Magnetic moments of CsFeNb2O7 (Pmc21)

The starting structure is that of CsBiNb2O7 (Pmc21), with Bi replaced by Fe.

VASP relaxed the atoms and the lattice in PBE+U, with PBE PAW potentials (O, Fe_pv, Nb_pv, Cs_sv), a 520 eV cutoff, Gaussian smearing of 0.05 eV, U = 5.3 eV on Fe d and 2×5×4 k-points along the computed cell's own vectors. r2SCAN was run once at that geometry, with no U, from the same starting spins. The spins are collinear and spin–orbit coupling is left out, so no moment has an orbital part. An atom's moment is the part within a sphere round it, so the atoms' moments needn't add up to the cell's. In a test, such moments on V to Ni lay typically 0.2 to 0.4 μB from measured ordered moments. In a test, a search of spin orders like the one below ended with antiparallel spins for three in four known antiferromagnets, and with parallel ones for seven in eight ferromagnets.

Computing times, on virtual CPUs of a shared server
Method | k-points | Work | Runs | Total CPU time
PBE+U (VASP) | 2×5×4 | 1 cell of 22 atoms, relaxed | 5 | 1.8 h
r2SCAN (VASP) | 2×5×4 | 1 cell of 22 atoms, fixed geometry | 1 | 53 min
A total includes any relaxation, mostly from another method's geometry, and further runs for band edges, spin states, other properties or references, whose cells and meshes can differ.

The PBE+U formation energy is against the pure elements, each relaxed by the same method but with no U on Fe. It includes the fitted corrections of Wang et al. (2021) that the Materials Project uses: −0.687 eV for each O and −2.256 eV for each Fe. In a test on known compounds, such values lay typically 0.05 eV per atom from measured enthalpies, and over 0.18 in one case of ten. It doesn't show whether the crystal is stable against other compounds.

The crystal is orthorhombic (Pmc21). Its 22-atom cell in JSON:
{"lattice_angstrom": [[11.3369, 0.0, 0.0], [0.0, 5.205, 0.0], [0.0, 0.0, 5.3846]], "species": ["O", "O", "O", "O", "O", "O", "O", "O", "O", "O", "O", "O", "O", "O", "Fe", "Fe", "Nb", "Nb", "Nb", "Nb", "Cs", "Cs"], "fractional": [[0.8092, 0.4096, 0.1006], [0.8811, 0.9287, 0.9511], [0.3462, 0.8143, 0.2321], [0.1189, 0.9287, 0.9511], [0.1189, 0.0713, 0.4511], [0.0, 0.6114, 0.3459], [0.6538, 0.1857, 0.7321], [0.8092, 0.5904, 0.6006], [0.0, 0.3886, 0.8459], [0.1908, 0.5904, 0.6006], [0.6538, 0.8143, 0.2321], [0.3462, 0.1857, 0.7321], [0.1908, 0.4096, 0.1006], [0.8811, 0.0713, 0.4511], [0.0, 0.2681, 0.2058], [0.0, 0.7319, 0.7058], [0.8092, 0.25, 0.7545], [0.1908, 0.75, 0.2545], [0.8092, 0.75, 0.2545], [0.1908, 0.25, 0.7545], [0.5, 0.2661, 0.2287], [0.5, 0.7339, 0.7287]]}

Spin moments in μB, in the same order of atoms:
PBE+U: 0.04 −0.03 0.00 −0.03 0.03 0.06 0.00 −0.04 −0.06 −0.04 0.00 0.00 0.04 0.03 4.25 −4.25 0.00 0.00 0.00 0.00 0.00 0.00
r2SCAN: 0.06 −0.04 0.00 −0.04 0.04 0.08 0.00 −0.06 −0.08 −0.06 0.00 0.00 0.06 0.04 4.05 −4.05 0.01 −0.01 −0.01 0.01 0.00 0.00

Net spin moment of the 22-atom cell: PBE+U gives 0.00 μB, r2SCAN gives 0.00 μB
Formation energy: PBE+U gives −2.580 eV/atom
Volume: PBE+U gives 14.44 Å³ per atom

In PBE+U the state given has antiparallel spins that cancel, and a gap at the computed k-points. Its spins started with sizes of 5 μB on Fe. The crystal was first relaxed from a start with parallel spins, and one other pattern of signs was then tried at that geometry. That lay 67 meV per atom of Fe below the first state, so it was relaxed in its turn and is the one given. The first had parallel spins, with a net moment of 10.00 μB for this cell. An order that wasn't tried may lie lower. The relaxation kept the symmetry of the atoms and their starting spins. Any distortions of under 0.02 Å were then averaged out.